Relaxed structures: SrCaPd2Zn

In SrCaPd2Zn, every Pd atom was replaced by Ni, Rh, Pt or Au. Each began in the structure of SrCaPd2Zn, and the atoms and the lattice relaxed within its symmetry.

SrCaPd2Zn (Imm2), relaxed in PBEsol (our DFT code):
{"group": "Imm2", "cell": {"a": 4.273, "b": 5.712, "c": 8.994}, "sites": [["Ca", "2a", 0, 0, 0.3946], ["Pd", "4d", 0, 0.2531, 0.6996], ["Sr", "2a", 0, 0, 0.0004], ["Zn", "2b", 0, 0.5, 0.1978]]}

SrCaPd2Zn (Imm2), relaxed in r2SCAN+rVV10 (our DFT code):
{"group": "Imm2", "cell": {"a": 4.282, "b": 5.762, "c": 9.014}, "sites": [["Ca", "2a", 0, 0, 0.6055], ["Pd", "4d", 0, 0.2519, 0.3004], ["Sr", "2a", 0, 0, 0.9994], ["Zn", "2b", 0, 0.5, 0.8022]]}

SrCaPd2Zn (Imm2), relaxed in MS-PBEl (VASP):
{"group": "Imm2", "cell": {"a": 4.339, "b": 5.773, "c": 9.232}, "sites": [["Ca", "2a", 0, 0, 0.393], ["Pd", "4d", 0, 0.25, 0.6996], ["Sr", "2a", 0, 0, 0.0018], ["Zn", "2b", 0, 0.5, 0.1981]]}

SrCaPd2Zn (Imm2), relaxed in HSE06 (our DFT code):
{"group": "Imm2", "cell": {"a": 4.357, "b": 5.851, "c": 9.077}, "sites": [["Ca", "2a", 0, 0, 0.6051], ["Pd", "4d", 0, 0.2513, 0.3006], ["Sr", "2a", 0, 0, 0.9993], ["Zn", "2b", 0, 0.5, 0.8023]]}

SrCaPd2Zn (Imm2), relaxed in AM05 (SIESTA):
{"group": "Imm2", "cell": {"a": 4.287, "b": 5.691, "c": 8.991}, "sites": [["Ca", "2a", 0, 0, 0.3956], ["Pd", "4d", 0, 0.254, 0.6995], ["Sr", "2a", 0, 0, 0.9998], ["Zn", "2b", 0, 0.5, 0.1975]]}

SrCaNi2Zn (Imm2), relaxed in PBEsol (our DFT code):
{"group": "Imm2", "cell": {"a": 4.172, "b": 5.259, "c": 8.971}, "sites": [["Ca", "2a", 0, 0, 0.3912], ["Ni", "4d", 0, 0.2506, 0.6995], ["Sr", "2a", 0, 0, 0.0014], ["Zn", "2b", 0, 0.5, 0.2004]]}

SrCaNi2Zn (Imm2), relaxed in r2SCAN+rVV10 (our DFT code):
{"group": "Imm2", "cell": {"a": 4.181, "b": 5.314, "c": 9.029}, "sites": [["Ca", "2a", 0, 0, 0.3897], ["Ni", "4d", 0, 0.2428, 0.6993], ["Sr", "2a", 0, 0, 0.003], ["Zn", "2b", 0, 0.5, 0.2005]]}

SrCaNi2Zn (Imm2), relaxed in MS-PBEl (VASP):
{"group": "Imm2", "cell": {"a": 4.223, "b": 5.405, "c": 9.203}, "sites": [["Ca", "2a", 0, 0, 0.3883], ["Ni", "4d", 0, 0.2365, 0.6992], ["Sr", "2a", 0, 0, 0.0045], ["Zn", "2b", 0, 0.5, 0.2009]]}

SrCaNi2Zn (Imm2), relaxed in HSE06 (our DFT code):
{"group": "Imm2", "cell": {"a": 4.243, "b": 5.54, "c": 8.944}, "sites": [["Ca", "2a", 0, 0, 0.391], ["Ni", "4d", 0, 0.2311, 0.6987], ["Sr", "2a", 0, 0, 0.0047], ["Zn", "2b", 0, 0.5, 0.1988]]}

SrCaNi2Zn (Imm2), relaxed in AM05 (SIESTA):
{"group": "Imm2", "cell": {"a": 4.181, "b": 5.253, "c": 9.03}, "sites": [["Ca", "2a", 0, 0, 0.3925], ["Ni", "4d", 0, 0.25, 0.6995], ["Sr", "2a", 0, 0, 0.0011], ["Zn", "2b", 0, 0.5, 0.1994]]}

SrCaRh2Zn (Imm2), relaxed in PBEsol (our DFT code):
{"group": "Imm2", "cell": {"a": 4.117, "b": 5.66, "c": 8.88}, "sites": [["Ca", "2a", 0, 0, 0.6003], ["Rh", "4d", 0, 0.2623, 0.2999], ["Sr", "2a", 0, 0, 0.0036], ["Zn", "2b", 0, 0.5, 0.8043]]}

SrCaRh2Zn (Imm2), relaxed in r2SCAN+rVV10 (our DFT code):
{"group": "Imm2", "cell": {"a": 4.106, "b": 5.719, "c": 8.907}, "sites": [["Ca", "2a", 0, 0, 0.5999], ["Rh", "4d", 0, 0.2619, 0.2998], ["Sr", "2a", 0, 0, 0.004], ["Zn", "2b", 0, 0.5, 0.8046]]}

SrCaRh2Zn (Imm2), relaxed in MS-PBEl (VASP):
{"group": "Imm2", "cell": {"a": 4.226, "b": 5.631, "c": 9.171}, "sites": [["Ca", "2a", 0, 0, 0.3972], ["Rh", "4d", 0, 0.2609, 0.6998], ["Sr", "2a", 0, 0, 0.998], ["Zn", "2b", 0, 0.5, 0.1971]]}

SrCaRh2Zn (Imm2), relaxed in HSE06 (our DFT code):
{"group": "Imm2", "cell": {"a": 4.076, "b": 5.883, "c": 8.914}, "sites": [["Ca", "2a", 0, 0, 0.5998], ["Rh", "4d", 0, 0.2611, 0.2994], ["Sr", "2a", 0, 0, 0.0038], ["Zn", "2b", 0, 0.5, 0.8056]]}

SrCaRh2Zn (Imm2), relaxed in AM05 (SIESTA):
{"group": "Imm2", "cell": {"a": 4.133, "b": 5.653, "c": 8.895}, "sites": [["Ca", "2a", 0, 0, 0.4002], ["Rh", "4d", 0, 0.263, 0.7], ["Sr", "2a", 0, 0, 0.996], ["Zn", "2b", 0, 0.5, 0.1958]]}

SrCaPt2Zn (Imm2), relaxed in PBEsol (our DFT code):
{"group": "Imm2", "cell": {"a": 4.267, "b": 5.657, "c": 8.949}, "sites": [["Ca", "2a", 0, 0, 0.394], ["Pt", "4d", 0, 0.2563, 0.6997], ["Sr", "2a", 0, 0, 0.0009], ["Zn", "2b", 0, 0.5, 0.1978]]}

SrCaPt2Zn (Imm2), relaxed in r2SCAN+rVV10 (our DFT code):
{"group": "Imm2", "cell": {"a": 4.268, "b": 5.702, "c": 8.964}, "sites": [["Ca", "2a", 0, 0, 0.3938], ["Pt", "4d", 0, 0.2556, 0.6998], ["Sr", "2a", 0, 0, 0.001], ["Zn", "2b", 0, 0.5, 0.1976]]}

SrCaPt2Zn (Imm2), relaxed in MS-PBEl (VASP):
{"group": "Imm2", "cell": {"a": 4.323, "b": 5.663, "c": 9.176}, "sites": [["Ca", "2a", 0, 0, 0.3924], ["Pt", "4d", 0, 0.2545, 0.6997], ["Sr", "2a", 0, 0, 0.0021], ["Zn", "2b", 0, 0.5, 0.1982]]}

SrCaPt2Zn (Imm2), relaxed in HSE06 (our DFT code):
{"group": "Imm2", "cell": {"a": 4.315, "b": 5.751, "c": 9.044}, "sites": [["Ca", "2a", 0, 0, 0.3939], ["Pt", "4d", 0, 0.2566, 0.6999], ["Sr", "2a", 0, 0, 0.0009], ["Zn", "2b", 0, 0.5, 0.1974]]}

SrCaPt2Zn (Imm2), relaxed in AM05 (SIESTA):
{"group": "Imm2", "cell": {"a": 4.284, "b": 5.643, "c": 9.015}, "sites": [["Ca", "2a", 0, 0, 0.3946], ["Pt", "4d", 0, 0.2573, 0.6997], ["Sr", "2a", 0, 0, 0.0004], ["Zn", "2b", 0, 0.5, 0.1977]]}

SrCaAu2Zn (Imm2), relaxed in PBEsol (our DFT code):
{"group": "Imm2", "cell": {"a": 4.248, "b": 6.213, "c": 9.003}, "sites": [["Au", "4d", 0, 0.2618, 0.2994], ["Ca", "2a", 0, 0, 0.6007], ["Sr", "2a", 0, 0, 0.0026], ["Zn", "2b", 0, 0.5, 0.8059]]}

SrCaAu2Zn (Imm2), relaxed in r2SCAN+rVV10 (our DFT code):
{"group": "Imm2", "cell": {"a": 4.248, "b": 6.294, "c": 9.002}, "sites": [["Au", "4d", 0, 0.2608, 0.2992], ["Ca", "2a", 0, 0, 0.6006], ["Sr", "2a", 0, 0, 0.0021], ["Zn", "2b", 0, 0.5, 0.8068]]}

SrCaAu2Zn (Imm2), relaxed in MS-PBEl (VASP):
{"group": "Imm2", "cell": {"a": 4.317, "b": 6.232, "c": 9.268}, "sites": [["Au", "4d", 0, 0.2559, 0.2999], ["Ca", "2a", 0, 0, 0.6045], ["Sr", "2a", 0, 0, 0], ["Zn", "2b", 0, 0.5, 0.8037]]}

SrCaAu2Zn (Imm2), relaxed in HSE06 (our DFT code):
{"group": "Imm2", "cell": {"a": 4.259, "b": 6.445, "c": 9.17}, "sites": [["Au", "4d", 0, 0.2638, 0.2989], ["Ca", "2a", 0, 0, 0.6006], ["Sr", "2a", 0, 0, 0.0035], ["Zn", "2b", 0, 0.5, 0.8061]]}

SrCaAu2Zn (Imm2), relaxed in AM05 (SIESTA):
{"group": "Imm2", "cell": {"a": 4.316, "b": 6.181, "c": 9.105}, "sites": [["Au", "4d", 0, 0.2599, 0.2998], ["Ca", "2a", 0, 0, 0.6019], ["Sr", "2a", 0, 0, 0.0016], ["Zn", "2b", 0, 0.5, 0.805]]}

SrCaNi2Zn (Imm2), held on the lattice of SrCaPd2Zn, relaxed in r2SCAN (our DFT code):
{"group": "Imm2", "cell": {"a": 4.301, "b": 5.791, "c": 9.076}, "sites": [["Ca", "2a", 0, 0, 0.3891], ["Ni", "4d", 0, 0.2058, 0.6973], ["Sr", "2a", 0, 0, 0.0087], ["Zn", "2b", 0, 0.5, 0.1996]]}

SrCaNi2Zn (Imm2), held on the lattice of SrCaPd2Zn, relaxed in PBEsol (our DFT code):
{"group": "Imm2", "cell": {"a": 4.273, "b": 5.712, "c": 8.993}, "sites": [["Ca", "2a", 0, 0, 0.3897], ["Ni", "4d", 0, 0.2134, 0.6978], ["Sr", "2a", 0, 0, 0.0072], ["Zn", "2b", 0, 0.5, 0.1994]]}

SrCaNi2Zn (Imm2), held on the lattice of SrCaPd2Zn, relaxed in r2SCAN+rVV10 (our DFT code):
{"group": "Imm2", "cell": {"a": 4.282, "b": 5.762, "c": 9.015}, "sites": [["Ca", "2a", 0, 0, 0.6107], ["Ni", "4d", 0, 0.2081, 0.3025], ["Sr", "2a", 0, 0, 0.9917], ["Zn", "2b", 0, 0.5, 0.8006]]}

SrCaNi2Zn (Imm2), held on the lattice of SrCaPd2Zn, relaxed in MS-PBEl (VASP):
{"group": "Imm2", "cell": {"a": 4.339, "b": 5.773, "c": 9.232}, "sites": [["Ca", "2a", 0, 0, 0.3895], ["Ni", "4d", 0, 0.2074, 0.6972], ["Sr", "2a", 0, 0, 0.0087], ["Zn", "2b", 0, 0.5, 0.1994]]}

SrCaNi2Zn (Imm2), held on the lattice of SrCaPd2Zn, relaxed in HSE06 (our DFT code):
{"group": "Imm2", "cell": {"a": 4.357, "b": 5.85, "c": 9.077}, "sites": [["Ca", "2a", 0, 0, 0.6079], ["Ni", "4d", 0, 0.2092, 0.3024], ["Sr", "2a", 0, 0, 0.993], ["Zn", "2b", 0, 0.5, 0.8022]]}

SrCaNi2Zn (Imm2), held on the lattice of SrCaPd2Zn, relaxed in AM05 (SIESTA):
{"group": "Imm2", "cell": {"a": 4.288, "b": 5.69, "c": 8.989}, "sites": [["Ca", "2a", 0, 0, 0.3906], ["Ni", "4d", 0, 0.2145, 0.6978], ["Sr", "2a", 0, 0, 0.0068], ["Zn", "2b", 0, 0.5, 0.1989]]}
